Relaxed structures: Y5In

In Y5In, every Y atom was replaced by La, Gd or Lu. Each began in the structure of Y5In, and the atoms and the lattice relaxed within its symmetry.

Y5In (P4/mmm), relaxed in optB88-vdW (VASP):
{"group": "P4/mmm", "cell": {"a": 3.558, "c": 14.218}, "sites": [["In", "1d", 0.5, 0.5, 0.5], ["Y", "1a", 0, 0, 0], ["Y", "2g", 0, 0, 0.3523], ["Y", "2h", 0.5, 0.5, 0.1753]]}

Y5In (P4/mmm), relaxed in vdW-DF2 (VASP):
{"group": "P4/mmm", "cell": {"a": 3.641, "c": 14.507}, "sites": [["In", "1d", 0.5, 0.5, 0.5], ["Y", "1a", 0, 0, 0], ["Y", "2g", 0, 0, 0.3503], ["Y", "2h", 0.5, 0.5, 0.1752]]}

Y5In (P4/mmm), relaxed in HISS (our DFT code):
{"group": "P4/mmm", "cell": {"a": 3.643, "c": 14.488}, "sites": [["In", "1d", 0.5, 0.5, 0.5], ["Y", "1a", 0, 0, 0], ["Y", "2g", 0, 0, 0.3624], ["Y", "2h", 0.5, 0.5, 0.1804]]}

La5In (P4/mmm), unstable to distortion according to a learned potential, relaxed in vdW-DF2 (VASP):
{"group": "P4/mmm", "cell": {"a": 3.92, "c": 15.09}, "sites": [["In", "1d", 0.5, 0.5, 0.5], ["La", "1a", 0, 0, 0], ["La", "2g", 0, 0, 0.3564], ["La", "2h", 0.5, 0.5, 0.1788]]}

La5In (P4/mmm), unstable to distortion according to a learned potential, relaxed in r2SCAN (our DFT code):
{"group": "P4/mmm", "cell": {"a": 3.817, "c": 14.51}, "sites": [["In", "1d", 0.5, 0.5, 0.5], ["La", "1a", 0, 0, 0], ["La", "2g", 0, 0, 0.3567], ["La", "2h", 0.5, 0.5, 0.1793]]}

La5In (P4/mmm), unstable to distortion according to a learned potential, relaxed in HISS (our DFT code):
{"group": "P4/mmm", "cell": {"a": 3.827, "c": 15.261}, "sites": [["In", "1d", 0.5, 0.5, 0.5], ["La", "1a", 0, 0, 0], ["La", "2g", 0, 0, 0.3639], ["La", "2h", 0.5, 0.5, 0.1789]]}

Gd5In (P4/mmm), spin-polarized, relaxed in r2SCAN (our DFT code) (doubtful: it relaxed to a cell whose proportions differ from the given one's by over 8%):
{"group": "P4/mmm", "cell": {"a": 3.806, "c": 13.379}, "sites": [["Gd", "1a", 0, 0, 0], ["Gd", "2g", 0, 0, 0.3626], ["Gd", "2h", 0.5, 0.5, 0.1848], ["In", "1d", 0.5, 0.5, 0.5]]}

Gd5In (P4/mmm), spin-polarized, relaxed in HISS (our DFT code) (doubtful: it relaxed to a cell whose proportions differ from the given one's by over 8%):
{"group": "P4/mmm", "cell": {"a": 3.795, "c": 13.74}, "sites": [["Gd", "1a", 0, 0, 0], ["Gd", "2g", 0, 0, 0.3624], ["Gd", "2h", 0.5, 0.5, 0.1846], ["In", "1d", 0.5, 0.5, 0.5]]}

Lu5In (P4/mmm), relaxed in optB88-vdW (VASP):
{"group": "P4/mmm", "cell": {"a": 3.425, "c": 13.797}, "sites": [["In", "1d", 0.5, 0.5, 0.5], ["Lu", "1a", 0, 0, 0], ["Lu", "2g", 0, 0, 0.3449], ["Lu", "2h", 0.5, 0.5, 0.1733]]}

Lu5In (P4/mmm), relaxed in vdW-DF2 (VASP):
{"group": "P4/mmm", "cell": {"a": 3.516, "c": 14.129}, "sites": [["In", "1d", 0.5, 0.5, 0.5], ["Lu", "1a", 0, 0, 0], ["Lu", "2g", 0, 0, 0.3433], ["Lu", "2h", 0.5, 0.5, 0.1732]]}

Lu5In (P4/mmm), relaxed in r2SCAN (our DFT code):
{"group": "P4/mmm", "cell": {"a": 3.464, "c": 13.827}, "sites": [["In", "1d", 0.5, 0.5, 0.5], ["Lu", "1a", 0, 0, 0], ["Lu", "2g", 0, 0, 0.3496], ["Lu", "2h", 0.5, 0.5, 0.1759]]}

Lu5In (P4/mmm), relaxed in HSE06 (our DFT code):
{"group": "P4/mmm", "cell": {"a": 3.52, "c": 14.032}, "sites": [["In", "1d", 0.5, 0.5, 0.5], ["Lu", "1a", 0, 0, 0], ["Lu", "2g", 0, 0, 0.3542], ["Lu", "2h", 0.5, 0.5, 0.1783]]}

Lu5In (P4/mmm), relaxed in HISS (our DFT code):
{"group": "P4/mmm", "cell": {"a": 3.504, "c": 14.286}, "sites": [["In", "1d", 0.5, 0.5, 0.5], ["Lu", "1a", 0, 0, 0], ["Lu", "2g", 0, 0, 0.3564], ["Lu", "2h", 0.5, 0.5, 0.1799]]}

Lu5In (P4/mmm), held on the lattice of Y5In, relaxed in PBEsol (our DFT code):
{"group": "P4/mmm", "cell": {"a": 3.532, "c": 14.108}, "sites": [["In", "1d", 0.5, 0.5, 0.5], ["Lu", "1a", 0, 0, 0], ["Lu", "2g", 0, 0, 0.3491], ["Lu", "2h", 0.5, 0.5, 0.1759]]}

Lu5In (P4/mmm), held on the lattice of Y5In, relaxed in vdW-DF2 (VASP):
{"group": "P4/mmm", "cell": {"a": 3.641, "c": 14.511}, "sites": [["In", "1d", 0.5, 0.5, 0.5], ["Lu", "1a", 0, 0, 0], ["Lu", "2g", 0, 0, 0.3436], ["Lu", "2h", 0.5, 0.5, 0.1744]]}

Lu5In (P4/mmm), held on the lattice of Y5In, relaxed in r2SCAN (our DFT code):
{"group": "P4/mmm", "cell": {"a": 3.615, "c": 14.343}, "sites": [["In", "1d", 0.5, 0.5, 0.5], ["Lu", "1a", 0, 0, 0], ["Lu", "2g", 0, 0, 0.3541], ["Lu", "2h", 0.5, 0.5, 0.1793]]}

Lu5In (P4/mmm), held on the lattice of Y5In, relaxed in HISS (our DFT code):
{"group": "P4/mmm", "cell": {"a": 3.647, "c": 14.463}, "sites": [["In", "1d", 0.5, 0.5, 0.5], ["Lu", "1a", 0, 0, 0], ["Lu", "2g", 0, 0, 0.3586], ["Lu", "2h", 0.5, 0.5, 0.1809]]}
